Relaxed structures: TiTaC2

In TiTaC2, every Ti atom was replaced by Zr, Nb or Hf. Each began in the structure of TiTaC2, and the atoms and the lattice relaxed within its symmetry.

HfTaC2 (R-3m), held on the lattice of TiTaC2, relaxed in PBEsol (VASP):
{"group": "R-3m", "cell": {"a": 3.097, "c": 15.119}, "sites": [["C", "6c", 0, 0, 0.2474], ["Hf", "3a", 0, 0, 0], ["Ta", "3b", 0, 0, 0.5]]}
